Relaxed structures: CaAgAs

The crystal structure of CaAgAs was changed from P63mc to P-6m2, I41md or P-62m. The composition was held, and the atoms and the lattice relaxed within each structure's symmetry.

CaAgAs (P63mc), relaxed in r2SCAN (VASP):
{"group": "P6_3mc", "cell": {"a": 4.465, "c": 7.728}, "sites": [["Ag", "2b", "1/3", "2/3", 0.2321], ["As", "2b", "1/3", "2/3", 0.7732], ["Ca", "2a", 0, 0, 0.4974]]}

CaAgAs (P63mc), relaxed in LDA (GPAW):
{"group": "P6_3mc", "cell": {"a": 4.396, "c": 7.315}, "sites": [["Ag", "2b", "1/3", "2/3", 0.2159], ["As", "2b", "1/3", "2/3", 0.79], ["Ca", "2a", 0, 0, 0.4967]]}

CaAgAs (P63mc), relaxed in N12-SX (VASP):
{"group": "P6_3mc", "cell": {"a": 4.464, "c": 7.57}, "sites": [["Ag", "2b", "1/3", "2/3", 0.2329], ["As", "2b", "1/3", "2/3", 0.7723], ["Ca", "2a", 0, 0, 0.4975]]}

CaAgAs (P63mc), relaxed in WC (SIESTA):
{"group": "P6_3mc", "cell": {"a": 4.477, "c": 7.405}, "sites": [["Ag", "2b", "1/3", "2/3", 0.2142], ["As", "2b", "1/3", "2/3", 0.792], ["Ca", "2a", 0, 0, 0.4965]]}

CaAgAs (P-6m2), relaxed in r2SCAN (VASP):
{"group": "P-6m2", "cell": {"a": 4.399, "c": 4.125}, "sites": [["Ag", "1d", "1/3", "2/3", 0.5], ["As", "1f", "2/3", "1/3", 0.5], ["Ca", "1a", 0, 0, 0]]}

CaAgAs (P-6m2), relaxed in LDA (GPAW):
{"group": "P-6m2", "cell": {"a": 4.308, "c": 4.016}, "sites": [["Ag", "1d", "1/3", "2/3", 0.5], ["As", "1f", "2/3", "1/3", 0.5], ["Ca", "1a", 0, 0, 0]]}

CaAgAs (P-6m2), relaxed in MS-PBEl (VASP):
{"group": "P-6m2", "cell": {"a": 4.402, "c": 4.194}, "sites": [["Ag", "1d", "1/3", "2/3", 0.5], ["As", "1f", "2/3", "1/3", 0.5], ["Ca", "1a", 0, 0, 0]]}

CaAgAs (P-6m2), relaxed in SCAN (VASP):
{"group": "P-6m2", "cell": {"a": 4.369, "c": 4.117}, "sites": [["Ag", "1d", "1/3", "2/3", 0.5], ["As", "1f", "2/3", "1/3", 0.5], ["Ca", "1a", 0, 0, 0]]}

CaAgAs (P-6m2), relaxed in WC (SIESTA):
{"group": "P-6m2", "cell": {"a": 4.396, "c": 4.057}, "sites": [["Ag", "1d", "1/3", "2/3", 0.5], ["As", "1f", "2/3", "1/3", 0.5], ["Ca", "1a", 0, 0, 0]]}

CaAgAs (I41md), relaxed in r2SCAN (VASP):
{"group": "I4_1md", "cell": {"a": 4.244, "c": 15.605}, "sites": [["Ag", "4a", 0, 0, 0.5832], ["As", "4a", 0, 0, 0.4211], ["Ca", "4a", 0, 0, 0.9976]]}

CaAgAs (I41md), relaxed in PBEsol (VASP):
{"group": "I4_1md", "cell": {"a": 4.203, "c": 15.44}, "sites": [["Ag", "4a", 0, 0, 0.5829], ["As", "4a", 0, 0, 0.4206], ["Ca", "4a", 0, 0, 0.9983]]}

CaAgAs (I41md), relaxed in LDA (GPAW):
{"group": "I4_1md", "cell": {"a": 4.146, "c": 15.274}, "sites": [["Ag", "4a", 0, 0, 0.5827], ["As", "4a", 0, 0, 0.4206], ["Ca", "4a", 0, 0, 0.9985]]}

CaAgAs (I41md), relaxed in MS-PBEl (VASP):
{"group": "I4_1md", "cell": {"a": 4.291, "c": 15.486}, "sites": [["Ag", "4a", 0, 0, 0.583], ["As", "4a", 0, 0, 0.4193], ["Ca", "4a", 0, 0, 0.9995]]}

CaAgAs (I41md), relaxed in SCAN (VASP):
{"group": "I4_1md", "cell": {"a": 4.231, "c": 15.426}, "sites": [["Ag", "4a", 0, 0, 0.5827], ["As", "4a", 0, 0, 0.4198], ["Ca", "4a", 0, 0, 0.9992]]}

CaAgAs (I41md), relaxed in WC (SIESTA):
{"group": "I4_1md", "cell": {"a": 4.208, "c": 15.654}, "sites": [["Ag", "4a", 0, 0, 0.583], ["As", "4a", 0, 0, 0.4216], ["Ca", "4a", 0, 0, 0.9972]]}

CaAgAs (P-62m), relaxed in r2SCAN (VASP):
{"group": "P-62m", "cell": {"a": 7.208, "c": 4.286}, "sites": [["Ag", "3g", 0, 0.75, 0.5], ["As", "1a", 0, 0, 0], ["As", "2d", "1/3", "2/3", 0.5], ["Ca", "3f", 0, 0.4131, 0]]}

CaAgAs (P-62m), relaxed in LDA (GPAW):
{"group": "P-62m", "cell": {"a": 7.012, "c": 4.202}, "sites": [["Ag", "3g", 0, 0.7503, 0.5], ["As", "1a", 0, 0, 0], ["As", "2d", "1/3", "2/3", 0.5], ["Ca", "3f", 0, 0.4146, 0]]}

CaAgAs (P-62m), relaxed in MS-PBEl (VASP):
{"group": "P-62m", "cell": {"a": 7.22, "c": 4.32}, "sites": [["Ag", "3g", 0, 0.7521, 0.5], ["As", "1a", 0, 0, 0], ["As", "2d", "1/3", "2/3", 0.5], ["Ca", "3f", 0, 0.4148, 0]]}

CaAgAs (P-62m), relaxed in SCAN (VASP):
{"group": "P-62m", "cell": {"a": 7.16, "c": 4.279}, "sites": [["Ag", "3g", 0, 0.7498, 0.5], ["As", "1a", 0, 0, 0], ["As", "2d", "1/3", "2/3", 0.5], ["Ca", "3f", 0, 0.4156, 0]]}

CaAgAs (P-62m), relaxed in N12-SX (VASP):
{"group": "P-62m", "cell": {"a": 7.163, "c": 4.264}, "sites": [["Ag", "3g", 0, 0.7497, 0.5], ["As", "1a", 0, 0, 0], ["As", "2d", "1/3", "2/3", 0.5], ["Ca", "3f", 0, 0.414, 0]]}

CaAgAs (P-62m), relaxed in WC (SIESTA):
{"group": "P-62m", "cell": {"a": 7.144, "c": 4.261}, "sites": [["Ag", "3g", 0, 0.751, 0.5], ["As", "1a", 0, 0, 0], ["As", "2d", "1/3", "2/3", 0.5], ["Ca", "3f", 0, 0.4143, 0]]}
